Relaxed structures: CsCu3S2

In CsCu3S2, one S atom in 12 was replaced by Cl, As or Se. All runs used one cell of 36 atoms, in which the atoms and the lattice relaxed.

CsCu3S2 (P-3m1), relaxed in r2SCAN:
{"group": "P-3m1", "cell": {"a": 5.312, "c": 6.704}, "sites": [["Cs", "1a", 0, 0, 0], ["Cu", "3f", 0, 0.5, 0.5], ["S", "2d", "1/3", "2/3", 0.2732]]}

CsCu3S2 (P-3m1), relaxed in PBEsol:
{"group": "P-3m1", "cell": {"a": 5.244, "c": 6.615}, "sites": [["Cs", "1a", 0, 0, 0], ["Cu", "3f", 0, 0.5, 0.5], ["S", "2d", "1/3", "2/3", 0.2688]]}

CsCu3S2 (P-3m1), relaxed in r2SCAN+D3(BJ):
{"group": "P-3m1", "cell": {"a": 5.266, "c": 6.557}, "sites": [["Cs", "1a", 0, 0, 0], ["Cu", "3f", 0, 0.5, 0.5], ["S", "2d", "1/3", "2/3", 0.2668]]}

CsCu3S2 (P-3m1), relaxed in r2SCAN0:
{"group": "P-3m1", "cell": {"a": 5.433, "c": 6.551}, "sites": [["Cs", "1a", 0, 0, 0], ["Cu", "3f", 0, 0.5, 0.5], ["S", "2d", "1/3", "2/3", 0.2734]]}

CsCu3S2 (P-3m1), relaxed in HSE06:
{"group": "P-3m1", "cell": {"a": 5.497, "c": 6.643}, "sites": [["Cs", "1a", 0, 0, 0], ["Cu", "3f", 0, 0.5, 0.5], ["S", "2d", "1/3", "2/3", 0.2772]]}

Cl substituting for S in CsCu3S2 (P-3m1), 1 in 12, spin-polarized, relaxed in r2SCAN:
{"group": "P31m", "cell": {"a": 9.189, "c": 13.507}, "sites": [["Cl", "1a", 0, 0, 0.1212], ["Cs", "3c", 0, 0.6664, 0.9967], ["Cs", "3c", 0, 0.675, 0.4996], ["Cu", "3c", 0, 0.1522, 0.2772], ["Cu", "3c", 0, 0.1673, 0.7507], ["Cu", "6d", 0.1655, 0.5029, 0.2452], ["Cu", "6d", 0.1665, 0.5009, 0.7486], ["S", "1a", 0, 0, 0.6388], ["S", "2b", "1/3", "2/3", 0.1314], ["S", "2b", "1/3", "2/3", 0.6355], ["S", "3c", 0, 0.3356, 0.862], ["S", "3c", 0, 0.3516, 0.3617]]}

Cl substituting for S in CsCu3S2 (P-3m1), 1 in 12, spin-polarized, relaxed in PBEsol:
{"group": "P31m", "cell": {"a": 9.069, "c": 13.325}, "sites": [["Cl", "1a", 0, 0, 0.1232], ["Cs", "3c", 0, 0.6666, 0.9967], ["Cs", "3c", 0, 0.676, 0.4993], ["Cu", "3c", 0, 0.1536, 0.2761], ["Cu", "3c", 0, 0.1673, 0.7513], ["Cu", "6d", 0.1656, 0.502, 0.2447], ["Cu", "6d", 0.1664, 0.5009, 0.7487], ["S", "1a", 0, 0, 0.6371], ["S", "2b", "1/3", "2/3", 0.129], ["S", "2b", "1/3", "2/3", 0.6334], ["S", "3c", 0, 0.336, 0.8645], ["S", "3c", 0, 0.3523, 0.3636]]}

Cl substituting for S in CsCu3S2 (P-3m1), 1 in 12, spin-polarized, relaxed in r2SCAN+D3(BJ):
{"group": "P31m", "cell": {"a": 9.111, "c": 13.226}, "sites": [["Cl", "1a", 0, 0, 0.1191], ["Cs", "3c", 0, 0.6672, 0.9972], ["Cs", "3c", 0, 0.6754, 0.4997], ["Cu", "3c", 0, 0.153, 0.2765], ["Cu", "3c", 0, 0.1676, 0.7516], ["Cu", "6d", 0.1655, 0.5022, 0.2447], ["Cu", "6d", 0.1663, 0.5012, 0.7484], ["S", "1a", 0, 0, 0.6369], ["S", "2b", "1/3", "2/3", 0.1282], ["S", "2b", "1/3", "2/3", 0.6321], ["S", "3c", 0, 0.3367, 0.8653], ["S", "3c", 0, 0.352, 0.3645]]}

Cl substituting for S in CsCu3S2 (P-3m1), 1 in 12, spin-polarized, relaxed in r2SCAN0:
{"group": "P31m", "cell": {"a": 9.397, "c": 13.225}, "sites": [["Cl", "1a", 0, 0, 0.1216], ["Cs", "3c", 0, 0.6653, 0.9967], ["Cs", "3c", 0, 0.6736, 0.4994], ["Cu", "3c", 0, 0.1508, 0.2779], ["Cu", "3c", 0, 0.1671, 0.7508], ["Cu", "6d", 0.1656, 0.503, 0.2443], ["Cu", "6d", 0.1666, 0.5005, 0.7492], ["S", "1a", 0, 0, 0.639], ["S", "2b", "1/3", "2/3", 0.1308], ["S", "2b", "1/3", "2/3", 0.6367], ["S", "3c", 0, 0.3347, 0.8622], ["S", "3c", 0, 0.3499, 0.3606]]}

Cl substituting for S in CsCu3S2 (P-3m1), 1 in 12, spin-polarized, relaxed in HSE06:
{"group": "P31m", "cell": {"a": 9.509, "c": 13.408}, "sites": [["Cl", "1a", 0, 0, 0.1226], ["Cs", "3c", 0, 0.6645, 0.996], ["Cs", "3c", 0, 0.6724, 0.4995], ["Cu", "3c", 0, 0.1503, 0.2787], ["Cu", "3c", 0, 0.1669, 0.7503], ["Cu", "6d", 0.1656, 0.5033, 0.2447], ["Cu", "6d", 0.1666, 0.5003, 0.7492], ["S", "1a", 0, 0, 0.6401], ["S", "2b", "1/3", "2/3", 0.133], ["S", "2b", "1/3", "2/3", 0.6385], ["S", "3c", 0, 0.3343, 0.8602], ["S", "3c", 0, 0.3493, 0.359]]}

As substituting for S in CsCu3S2 (P-3m1), 1 in 12, spin-polarized, relaxed in r2SCAN:
{"group": "P31m", "cell": {"a": 9.139, "c": 13.687}, "sites": [["As", "1a", 0, 0, 0.1293], ["Cs", "3c", 0, 0.6591, 0.9963], ["Cs", "3c", 0, 0.668, 0.5006], ["Cu", "3c", 0, 0.1636, 0.2553], ["Cu", "3c", 0, 0.1661, 0.7475], ["Cu", "6d", 0.1667, 0.4993, 0.7485], ["Cu", "6d", 0.1674, 0.4974, 0.2521], ["S", "1a", 0, 0, 0.6352], ["S", "2b", "1/3", "2/3", 0.1408], ["S", "2b", "1/3", "2/3", 0.6368], ["S", "3c", 0, 0.3313, 0.8601], ["S", "3c", 0, 0.3369, 0.3659]]}

As substituting for S in CsCu3S2 (P-3m1), 1 in 12, spin-polarized, relaxed in PBEsol:
{"group": "P31m", "cell": {"a": 9.032, "c": 13.467}, "sites": [["As", "1a", 0, 0, 0.1267], ["Cs", "3c", 0, 0.6592, 0.9965], ["Cs", "3c", 0, 0.6681, 0.5002], ["Cu", "3c", 0, 0.1643, 0.2553], ["Cu", "3c", 0, 0.1662, 0.7476], ["Cu", "6d", 0.1667, 0.4994, 0.7488], ["Cu", "6d", 0.1674, 0.4974, 0.2518], ["S", "1a", 0, 0, 0.6331], ["S", "2b", "1/3", "2/3", 0.1382], ["S", "2b", "1/3", "2/3", 0.6347], ["S", "3c", 0, 0.3313, 0.8626], ["S", "3c", 0, 0.3375, 0.3681]]}

As substituting for S in CsCu3S2 (P-3m1), 1 in 12, spin-polarized, relaxed in r2SCAN+D3(BJ):
{"group": "P31m", "cell": {"a": 9.059, "c": 13.414}, "sites": [["As", "1a", 0, 0, 0.1265], ["Cs", "3c", 0, 0.6584, 0.9964], ["Cs", "3c", 0, 0.6678, 0.5006], ["Cu", "3c", 0, 0.1636, 0.2555], ["Cu", "3c", 0, 0.166, 0.747], ["Cu", "6d", 0.1668, 0.4992, 0.7486], ["Cu", "6d", 0.1674, 0.4972, 0.2521], ["S", "1a", 0, 0, 0.6317], ["S", "2b", "1/3", "2/3", 0.1379], ["S", "2b", "1/3", "2/3", 0.634], ["S", "3c", 0, 0.3305, 0.8629], ["S", "3c", 0, 0.3371, 0.3689]]}

Se substituting for S in CsCu3S2 (P-3m1), 1 in 12, relaxed in r2SCAN (doubtful):
{"group": "P31m", "cell": {"a": 9.202, "c": 13.492}, "sites": [["Cs", "3c", 0, 0.6568, 0.9972], ["Cs", "3c", 0, 0.6657, 0.5003], ["Cu", "3c", 0, 0.1656, 0.7475], ["Cu", "3c", 0, 0.1664, 0.2521], ["Cu", "6d", 0.1667, 0.4995, 0.2523], ["Cu", "6d", 0.1668, 0.4987, 0.7498], ["S", "1a", 0, 0, 0.634], ["S", "2b", "1/3", "2/3", 0.1397], ["S", "2b", "1/3", "2/3", 0.6376], ["S", "3c", 0, 0.3296, 0.8618], ["S", "3c", 0, 0.3326, 0.3651], ["Se", "1a", 0, 0, 0.1266]]}

Se substituting for S in CsCu3S2 (P-3m1), 1 in 12, relaxed in PBEsol:
{"group": "P31m", "cell": {"a": 9.087, "c": 13.3}, "sites": [["Cs", "3c", 0, 0.6568, 0.9972], ["Cs", "3c", 0, 0.6658, 0.5002], ["Cu", "3c", 0, 0.1658, 0.7476], ["Cu", "3c", 0, 0.1666, 0.2521], ["Cu", "6d", 0.1667, 0.4995, 0.2522], ["Cu", "6d", 0.1669, 0.4989, 0.75], ["S", "1a", 0, 0, 0.632], ["S", "2b", "1/3", "2/3", 0.1373], ["S", "2b", "1/3", "2/3", 0.6354], ["S", "3c", 0, 0.3296, 0.8641], ["S", "3c", 0, 0.3327, 0.3672], ["Se", "1a", 0, 0, 0.1243]]}

Se substituting for S in CsCu3S2 (P-3m1), 1 in 12, relaxed in r2SCAN+D3(BJ):
{"group": "P31m", "cell": {"a": 9.12, "c": 13.212}, "sites": [["Cs", "3c", 0, 0.6564, 0.9972], ["Cs", "3c", 0, 0.6653, 0.5003], ["Cu", "3c", 0, 0.1655, 0.747], ["Cu", "3c", 0, 0.1663, 0.2523], ["Cu", "6d", 0.1668, 0.4994, 0.2524], ["Cu", "6d", 0.1669, 0.4984, 0.7499], ["S", "1a", 0, 0, 0.6303], ["S", "2b", "1/3", "2/3", 0.1367], ["S", "2b", "1/3", "2/3", 0.6347], ["S", "3c", 0, 0.3288, 0.8648], ["S", "3c", 0, 0.3325, 0.3683], ["Se", "1a", 0, 0, 0.1234]]}

Se substituting for S in CsCu3S2 (P-3m1), 1 in 12, relaxed in r2SCAN0:
{"group": "P31m", "cell": {"a": 9.419, "c": 13.176}, "sites": [["Cs", "3c", 0, 0.6579, 0.9974], ["Cs", "3c", 0, 0.6662, 0.5004], ["Cu", "3c", 0, 0.1657, 0.7481], ["Cu", "3c", 0, 0.1677, 0.2516], ["Cu", "6d", 0.1666, 0.4999, 0.2522], ["Cu", "6d", 0.1667, 0.4989, 0.7496], ["S", "1a", 0, 0, 0.6348], ["S", "2b", "1/3", "2/3", 0.1396], ["S", "2b", "1/3", "2/3", 0.6375], ["S", "3c", 0, 0.3308, 0.8617], ["S", "3c", 0, 0.3333, 0.365], ["Se", "1a", 0, 0, 0.1272]]}

Se substituting for S in CsCu3S2 (P-3m1), 1 in 12, relaxed in HSE06:
{"group": "P31m", "cell": {"a": 9.523, "c": 13.356}, "sites": [["Cs", "3c", 0, 0.6579, 0.9976], ["Cs", "3c", 0, 0.6664, 0.5004], ["Cu", "3c", 0, 0.166, 0.7485], ["Cu", "3c", 0, 0.1679, 0.2513], ["Cu", "6d", 0.1666, 0.4999, 0.2522], ["Cu", "6d", 0.1666, 0.4993, 0.7496], ["S", "1a", 0, 0, 0.6371], ["S", "2b", "1/3", "2/3", 0.1413], ["S", "2b", "1/3", "2/3", 0.6391], ["S", "3c", 0, 0.3314, 0.8601], ["S", "3c", 0, 0.3333, 0.3632], ["Se", "1a", 0, 0, 0.1285]]}
